Relaxed structures from a DFT study of interstitial Si in CaF2 (Fm-3m)

They can include metastable forms and reference structures, such as a clean host or a free molecule. Learned potentials proposed many of the starting structures, and made any amorphous part.

A periodic cell (Ca20F40Si, charge +4), relaxed in DD-RSH-CAM:
61
Lattice="-2.7192 5.4383 8.1575 8.1575 5.4383 2.7192 -8.1575 5.4383 -2.7192" pbc="T T T"
F -4.065 4.388 -1.351
F -4.339 7.032 -1.412
F -7.191 6.571 -1.101
Ca -3.125 8.358 -0.111
Ca -2.786 3.176 0.05
Ca -5.465 5.577 0.074
Si 0.036 1.402 0.288
F -0.474 10.757 0.302
F 0.526 3.037 0.498
F -1.255 1.794 1.31
F 3.683 4.357 1.346
F -3.952 9.86 1.336
F -4.077 4.382 1.399
F -1.369 4.558 1.405
F -4.107 7.024 1.382
F -6.796 7.116 1.374
F 1.038 6.555 1.477
F -1.485 8.106 1.51
F 1.486 9.177 1.482
Ca -5.396 8.411 2.703
Ca -2.75 5.789 2.775
Ca 2.841 5.856 2.836
Ca -2.797 11.186 2.794
Ca -0.02 3.054 2.917
Ca 0.111 8.289 3.085
F 1.448 4.363 3.934
F -1.35 9.835 3.924
F -9.408 9.501 3.984
F -6.704 9.753 4.046
F -4.09 9.843 4.026
F -1.369 12.531 4.041
F -1.331 4.407 4.061
F 4.212 7.158 4.139
F 1.494 7.017 4.212
F -4.084 7.097 4.202
F 1.371 9.78 4.177
F -4.103 12.516 4.17
F -1.314 7.051 4.339
Ca -2.705 13.919 5.185
Ca -2.749 8.562 5.256
Ca 0.04 11.179 5.41
Ca 0.077 5.575 5.475
Ca 2.777 8.45 5.481
Ca -5.469 11.156 5.453
F -1.262 9.675 6.63
F -4.119 9.706 6.688
F 4.127 9.849 6.75
F 1.329 7.022 6.773
F 1.436 9.773 6.809
F 1.397 12.442 6.777
F -1.488 12.461 6.926
F -3.64 7.229 7.16
F -4.161 12.367 7.194
F -1.403 6.654 7.434
Ca 0.138 8.417 7.957
Ca -2.705 10.829 7.997
Ca 2.717 11.064 8.122
Ca 0.316 13.835 8.118
Ca -2.738 14.056 8.117
F 3.83 9.404 9.354
F 1.549 12.512 9.549

A periodic cell (Ca20F40Si, charge +1, net moment 1 μB), relaxed in HSE06:
61
Lattice="-2.7192 5.4383 8.1575 8.1575 5.4383 2.7192 -8.1575 5.4383 -2.7192" pbc="T T T"
F -4.022 4.073 -1.286
F -6.968 6.78 -1.221
Ca -2.719 2.702 0.035
Ca -0.091 5.533 0.049
Ca -5.504 5.36 0.089
Ca -2.738 8.179 0.053
Ca -0.102 10.784 0.058
F -4.119 6.78 1.302
F -4.119 4.069 1.399
F -1.42 4.087 1.356
F -6.833 6.782 1.399
F -1.407 6.821 1.387
F 1.362 6.832 1.413
F 4.086 6.836 1.388
F -4.117 9.529 1.412
F -1.41 9.495 1.402
F 1.287 9.478 1.431
F 1.208 4.241 1.494
F 4.115 4.226 1.499
Ca -0.1 2.703 2.739
Ca -2.768 5.428 2.705
Ca -5.449 8.12 2.706
Ca -2.746 10.862 2.746
Ca 2.709 5.543 2.84
Ca -0.031 8.14 2.769
F -1.444 4.021 4.038
F -9.593 9.489 4.022
F -6.74 9.489 4.023
F 1.345 4.024 4.053
F -1.384 6.738 4.056
F -4.083 6.798 4.064
F 4.052 6.827 4.14
F 6.726 6.763 4.091
F -4.036 9.461 4.095
F -1.356 9.507 4.1
F 1.327 9.495 4.137
F -4.154 12.199 4.111
F -1.423 12.223 4.101
F 1.323 6.786 4.183
Ca -0.061 5.26 5.261
Si -8.069 11.744 5.326
Ca -2.698 8.138 5.413
Ca -0.035 10.946 5.418
Ca 2.734 8.196 5.462
Ca -5.275 10.713 5.484
Ca -2.783 13.568 5.46
F -1.272 6.753 6.679
F -6.729 12.243 6.721
F 1.333 6.707 6.833
F -4.002 6.781 6.814
F -4.035 9.458 6.837
F 4.052 9.52 6.836
F -1.443 9.628 6.771
F 1.388 9.585 6.807
F -4.113 12.214 6.824
F 1.338 12.242 6.84
F -1.382 12.262 6.846
Ca 2.776 10.959 8.185
Ca -0.011 13.666 8.178
Ca -0.072 8.93 8.275
F 4.032 9.492 9.544

A periodic cell (Ca20F40Si, charge -3, net moment 1 μB), relaxed in HSE06:
61
Lattice="-2.7192 5.4383 8.1575 8.1575 5.4383 2.7192 -8.1575 5.4383 -2.7192" pbc="T T T"
F -4.123 4.055 -1.321
Ca -5.581 5.592 -0.156
F -5.679 8.337 -0.249
Ca -2.799 2.559 -0.026
Ca -2.847 8.029 0.01
Ca -0.199 10.339 0.072
Ca -0.176 5.199 0.185
Si 0.673 1.906 0.37
F 0.98 7.053 0.827
F -4.252 4.063 1.29
F -4.145 6.692 1.304
F -1.57 6.554 1.387
F -1.419 9.095 1.441
F 1.341 9.453 1.43
F -1.666 3.759 1.536
F -6.82 6.764 1.49
F 3.752 6.771 1.495
F -4.03 9.409 1.491
F 0.68 4.964 2.179
Ca -2.816 5.272 2.717
Ca -0.063 7.919 2.747
Ca -2.738 10.787 2.689
Ca -5.417 8.07 2.778
Ca 0.165 2.917 2.93
Ca 2.77 5.207 2.877
F 5.982 5.884 3.269
F -1.332 12.235 3.72
F -4.135 6.581 3.9
F 1.394 6.76 3.97
F -1.41 9.518 4.007
F 1.277 9.533 3.95
F -1.521 6.677 4.1
F -9.571 9.602 4.069
F -1.375 4.096 4.201
F -4.066 9.334 4.17
F -6.832 9.577 4.236
F -3.89 11.997 4.228
F 3.944 6.786 4.293
F 1.395 4.159 4.502
Ca 2.563 8.217 5.298
Ca -0.037 10.84 5.303
Ca -2.697 13.511 5.372
Ca -5.348 10.758 5.479
Ca -0.026 5.593 5.58
Ca -2.523 8.226 5.657
F -0.187 7.952 5.773
F -1.001 12.563 6.341
F -4.33 7.03 6.412
F 4.044 9.303 6.737
F 1.462 9.719 6.692
F -1.493 10.048 6.733
F -6.678 12.163 6.698
F 1.689 6.747 6.812
F -4.191 9.52 6.91
F -3.982 12.195 6.888
F 1.454 12.319 6.957
Ca 0.385 8.213 8.006
Ca 2.762 10.906 8.117
Ca -0.027 13.619 8.133
F 4.015 9.363 9.377
F 1.477 9.615 9.421

A periodic cell (Ca20F40Si, charge +1, net moment 1 μB), relaxed in HSE06:
61
Lattice="-2.7192 5.4383 8.1575 8.1575 5.4383 2.7192 -8.1575 5.4383 -2.7192" pbc="T T T"
F -4.168 6.811 -1.386
F -6.823 6.879 -1.363
Si 0.04 1.836 0.034
Ca -2.831 2.827 -0.035
Ca -5.477 5.424 0.014
Ca -2.831 8.056 -0.013
F -4.134 4.109 1.333
F -6.83 6.842 1.307
F 1.342 6.785 1.332
F -4.125 9.514 1.318
F -1.446 4.107 1.411
F 1.408 4.122 1.411
F -4.133 6.78 1.354
F -1.378 6.767 1.353
F -1.492 9.375 1.4
F 1.374 9.419 1.406
Ca -2.752 5.465 2.729
Ca 2.734 5.475 2.707
Ca -5.462 8.177 2.697
Ca -2.78 10.865 2.687
Ca -0.03 2.873 2.842
Ca -0.019 8.076 2.772
F 4.096 6.832 4.045
F -9.461 9.388 3.984
F -4.114 9.55 4.021
F -1.383 9.551 4.022
F -4.119 12.221 4.03
F -1.384 12.253 4.015
F -1.391 4.13 4.109
F 1.349 4.13 4.11
F -4.093 6.841 4.056
F -1.378 6.814 4.125
F 1.364 6.797 4.078
F 6.793 6.817 4.094
F -6.809 9.524 4.08
F 1.319 9.52 4.063
Ca -2.752 8.27 5.322
Ca -2.757 13.498 5.337
Ca 0.023 5.447 5.444
Ca 2.711 8.176 5.404
Ca -5.494 10.898 5.407
Ca -0.015 10.908 5.377
F -4.113 6.77 6.726
F -4.167 9.537 6.71
F 4.081 9.516 6.746
F -1.307 9.553 6.713
F 1.392 9.569 6.745
F 1.352 12.237 6.747
F -1.309 6.837 6.816
F 1.344 6.851 6.781
F -6.864 9.55 6.774
F -4.119 12.189 6.79
F -1.397 12.209 6.768
Ca 0.127 8.314 8.12
Ca -2.741 10.799 8.139
Ca 2.714 10.885 8.083
Ca 0.042 13.518 8.126
Ca -2.796 15.512 8.095
F 3.956 9.342 9.373
F 1.38 9.569 9.501
F 1.377 12.256 9.485

A periodic cell (Ca20F40Si, charge +1, net moment 1 μB), relaxed in DD-RSH-CAM:
61
Lattice="-2.7192 5.4383 8.1575 8.1575 5.4383 2.7192 -8.1575 5.4383 -2.7192" pbc="T T T"
F -4.016 4.062 -1.288
F -7.016 6.77 -1.184
Ca -2.722 2.701 0.032
Ca -2.735 8.18 0.047
Ca -5.519 5.363 0.072
Ca -0.098 5.541 0.052
Ca -0.088 10.784 0.072
F -4.125 6.785 1.29
F -4.13 4.077 1.398
F -1.426 4.091 1.354
F -6.833 6.783 1.413
F -1.411 6.822 1.384
F 1.365 6.835 1.419
F 4.091 6.827 1.388
F -4.119 9.532 1.412
F -1.413 9.495 1.399
F 1.28 9.468 1.437
F 4.11 4.227 1.504
F 1.203 4.261 1.496
Ca -0.107 2.701 2.745
Ca -2.772 5.431 2.699
Ca -5.452 8.121 2.71
Ca -2.748 10.862 2.742
Ca -0.03 8.14 2.766
Ca 2.706 5.553 2.853
F -1.446 4.024 4.034
F -1.381 6.734 4.047
F -9.589 9.482 4.013
F -6.734 9.483 4.023
F 1.344 4.025 4.052
F -4.08 6.796 4.061
F 4.048 6.836 4.139
F 6.707 6.763 4.091
F -4.024 9.458 4.099
F -1.352 9.506 4.1
F 1.327 9.499 4.138
F -4.158 12.198 4.113
F -1.432 12.222 4.107
F 1.323 6.784 4.191
Ca -0.06 5.25 5.255
Si -8.051 11.768 5.313
Ca -2.691 8.132 5.413
Ca -0.033 10.953 5.414
Ca 2.732 8.198 5.459
Ca -5.266 10.699 5.48
Ca -2.784 13.572 5.463
F -1.229 6.738 6.656
F -6.71 12.212 6.686
F 1.325 6.665 6.849
F -3.987 6.779 6.816
F -4.028 9.459 6.839
F 4.049 9.521 6.831
F -1.442 9.636 6.769
F 1.386 9.585 6.816
F -4.106 12.211 6.821
F 1.339 12.236 6.844
F -1.382 12.257 6.852
Ca 2.787 10.964 8.188
Ca -0.009 13.669 8.179
Ca -0.08 8.979 8.279
F 4.033 9.497 9.546

A periodic cell (Ca20F40Si, charge -3, net moment 1 μB), relaxed in DD-RSH-CAM:
61
Lattice="-2.7192 5.4383 8.1575 8.1575 5.4383 2.7192 -8.1575 5.4383 -2.7192" pbc="T T T"
F -4.105 4.041 -1.311
F -5.662 8.378 -0.166
Ca -5.55 5.543 -0.125
Ca -2.776 2.56 -0.046
Ca -2.862 8.036 0.008
Ca -0.19 10.282 0.09
Ca -0.179 5.221 0.184
Si 0.673 1.88 0.372
F 0.972 7.057 0.843
F -4.266 4.069 1.302
F -4.133 6.694 1.288
F -1.561 6.566 1.395
F -1.424 9.094 1.45
F 1.357 9.431 1.444
F -1.673 3.812 1.493
F -6.814 6.753 1.489
F 3.757 6.756 1.495
F -4.019 9.431 1.498
F -6.772 9.605 1.8
F 0.695 4.949 2.168
Ca -2.814 5.278 2.71
Ca -2.721 10.799 2.685
Ca -0.07 7.924 2.761
Ca -5.412 8.066 2.757
Ca 0.191 2.93 2.949
Ca 2.766 5.21 2.885
F 6.009 5.888 3.262
F -1.327 12.25 3.747
F -4.177 6.546 3.86
F 1.391 6.761 3.975
F -1.409 9.533 4.021
F 1.272 9.524 3.969
F -1.535 6.684 4.102
F -9.573 9.569 4.069
F -1.373 4.097 4.19
F -4.071 9.336 4.157
F -3.886 11.991 4.226
F 3.96 6.788 4.276
F -6.845 9.578 4.254
Ca 2.575 8.204 5.293
Ca -0.03 10.849 5.319
Ca -2.696 13.513 5.367
Ca -5.358 10.762 5.472
Ca -0.031 5.587 5.576
Ca -2.532 8.257 5.662
F -0.201 7.929 5.781
F -4.399 7.108 6.349
F -1.028 12.544 6.363
F 4.053 9.296 6.733
F 1.468 9.692 6.689
F -1.487 10.039 6.736
F -6.69 12.165 6.699
F 1.69 6.748 6.806
F -4.174 9.557 6.892
F -4.008 12.215 6.886
F 1.436 12.307 6.936
Ca 0.399 8.197 7.985
Ca 2.751 10.904 8.107
Ca -0.021 13.601 8.136
F 4.019 9.382 9.374
F 1.473 9.591 9.401

A periodic cell (Ca20F40Si, charge +1, net moment 1 μB), relaxed in DD-RSH-CAM:
61
Lattice="-2.7192 5.4383 8.1575 8.1575 5.4383 2.7192 -8.1575 5.4383 -2.7192" pbc="T T T"
F -4.19 6.812 -1.395
F -6.856 6.919 -1.401
Ca -2.793 2.793 -0.084
Ca -5.468 5.401 0.01
Ca -2.857 8.047 -0.014
Si 0.126 1.815 0.106
F -4.119 4.084 1.304
F -6.833 6.837 1.283
F -4.14 6.758 1.327
F 1.312 6.796 1.341
F -4.133 9.504 1.32
F -1.431 4.097 1.419
F 1.415 4.117 1.421
F -1.39 6.768 1.372
F -1.506 9.361 1.395
F 1.345 9.435 1.39
Ca -2.751 5.451 2.72
Ca 2.732 5.471 2.706
Ca -5.463 8.173 2.689
Ca -2.77 10.856 2.697
Ca -0.03 8.072 2.795
Ca -0.042 2.892 2.884
F -4.089 6.834 3.981
F 4.144 6.814 4.033
F -9.483 9.391 3.996
F -4.119 9.542 4.025
F -1.399 9.539 4.034
F -4.103 12.21 4.028
F -1.385 12.258 4.049
F -1.393 4.139 4.128
F 1.338 4.138 4.131
F 1.377 6.797 4.078
F -6.817 9.53 4.083
F 1.327 9.516 4.053
F -1.376 6.816 4.171
F 6.909 6.817 4.162
Ca -2.769 13.498 5.333
Ca -2.797 8.248 5.35
Ca 2.738 8.169 5.385
Ca -5.49 10.892 5.408
Ca -0.024 10.898 5.371
Ca 0.028 5.463 5.469
F -4.249 6.838 6.586
F 4.08 9.508 6.732
F -4.154 9.575 6.72
F -1.296 9.555 6.724
F 1.409 9.579 6.721
F 1.334 12.245 6.73
F 1.391 6.863 6.775
F -6.859 9.539 6.772
F -4.136 12.202 6.8
F -1.411 12.213 6.776
F -1.223 6.856 6.93
Ca 0.176 8.34 8.098
Ca -2.74 10.803 8.148
Ca 2.711 10.908 8.061
Ca 0.032 13.522 8.124
Ca -2.835 15.484 8.083
F 3.945 9.333 9.361
F 1.39 9.574 9.491
F 1.303 12.25 9.482
